Relaxed structures: InAlP2

In InAlP2, every P atom was replaced by N or Sb. Each began in the structure of InAlP2, and the atoms and the lattice relaxed within its symmetry.

InAlP2 (Pmm2), relaxed in LDA (GPAW):
{"group": "Pmm2", "cell": {"a": 3.978, "b": 3.978, "c": 16.857}, "sites": [["Al", "1a", 0, 0, 0.3412], ["Al", "1d", 0.5, 0.5, 0.4963], ["Al", "1d", 0.5, 0.5, 0.8293], ["In", "1a", 0, 0, 0.6628], ["In", "1a", 0, 0, 0.9959], ["In", "1d", 0.5, 0.5, 0.1746], ["P", "1b", 0, 0.5, 0.2648], ["P", "1b", 0, 0.5, 0.5726], ["P", "1b", 0, 0.5, 0.9056], ["P", "1c", 0.5, 0, 0.0852], ["P", "1c", 0.5, 0, 0.4187], ["P", "1c", 0.5, 0, 0.753]]}

InAlP2 (Pmm2), relaxed in MS1 (VASP):
{"group": "Pmm2", "cell": {"a": 4.024, "b": 4.024, "c": 17.161}, "sites": [["Al", "1a", 0, 0, 0.3419], ["Al", "1d", 0.5, 0.5, 0.496], ["Al", "1d", 0.5, 0.5, 0.8288], ["In", "1a", 0, 0, 0.6622], ["In", "1a", 0, 0, 0.9955], ["In", "1d", 0.5, 0.5, 0.1755], ["P", "1b", 0, 0.5, 0.2663], ["P", "1b", 0, 0.5, 0.5716], ["P", "1b", 0, 0.5, 0.9046], ["P", "1c", 0.5, 0, 0.0855], ["P", "1c", 0.5, 0, 0.419], ["P", "1c", 0.5, 0, 0.753]]}

InAlN2 (Pmm2), relaxed in LDA (GPAW):
{"group": "Pmm2", "cell": {"a": 3.273, "b": 3.273, "c": 13.925}, "sites": [["Al", "1a", 0, 0, 0.3491], ["Al", "1d", 0.5, 0.5, 0.4921], ["Al", "1d", 0.5, 0.5, 0.8254], ["In", "1a", 0, 0, 0.6586], ["In", "1a", 0, 0, 0.9923], ["In", "1d", 0.5, 0.5, 0.1825], ["N", "1b", 0, 0.5, 0.2788], ["N", "1b", 0, 0.5, 0.5624], ["N", "1b", 0, 0.5, 0.8959], ["N", "1c", 0.5, 0, 0.0874], ["N", "1c", 0.5, 0, 0.4206], ["N", "1c", 0.5, 0, 0.755]]}

InAlN2 (Pmm2), relaxed in MS1 (VASP):
{"group": "Pmm2", "cell": {"a": 3.304, "b": 3.304, "c": 14.173}, "sites": [["Al", "1a", 0, 0, 0.3502], ["Al", "1d", 0.5, 0.5, 0.4916], ["Al", "1d", 0.5, 0.5, 0.8249], ["In", "1a", 0, 0, 0.658], ["In", "1a", 0, 0, 0.9918], ["In", "1d", 0.5, 0.5, 0.1835], ["N", "1b", 0, 0.5, 0.2811], ["N", "1b", 0, 0.5, 0.5606], ["N", "1b", 0, 0.5, 0.8942], ["N", "1c", 0.5, 0, 0.0877], ["N", "1c", 0.5, 0, 0.4209], ["N", "1c", 0.5, 0, 0.7556]]}

InAlSb2 (Pmm2), relaxed in LDA (GPAW):
{"group": "Pmm2", "cell": {"a": 4.434, "b": 4.434, "c": 18.743}, "sites": [["Al", "1a", 0, 0, 0.3392], ["Al", "1d", 0.5, 0.5, 0.4973], ["Al", "1d", 0.5, 0.5, 0.8303], ["In", "1a", 0, 0, 0.6637], ["In", "1a", 0, 0, 0.9969], ["In", "1d", 0.5, 0.5, 0.1726], ["Sb", "1b", 0, 0.5, 0.2611], ["Sb", "1b", 0, 0.5, 0.5753], ["Sb", "1b", 0, 0.5, 0.9084], ["Sb", "1c", 0.5, 0, 0.0848], ["Sb", "1c", 0.5, 0, 0.4182], ["Sb", "1c", 0.5, 0, 0.7522]]}

InAlSb2 (Pmm2), relaxed in MS1 (VASP):
{"group": "Pmm2", "cell": {"a": 4.505, "b": 4.508, "c": 19.111}, "sites": [["Al", "1a", 0, 0, 0.3393], ["Al", "1d", 0.5, 0.5, 0.4977], ["Al", "1d", 0.5, 0.5, 0.8303], ["In", "1a", 0, 0, 0.6638], ["In", "1a", 0, 0, 0.9966], ["In", "1d", 0.5, 0.5, 0.1721], ["Sb", "1b", 0, 0.5, 0.2609], ["Sb", "1b", 0, 0.5, 0.5758], ["Sb", "1b", 0, 0.5, 0.9084], ["Sb", "1c", 0.5, 0, 0.0845], ["Sb", "1c", 0.5, 0, 0.4186], ["Sb", "1c", 0.5, 0, 0.7522]]}
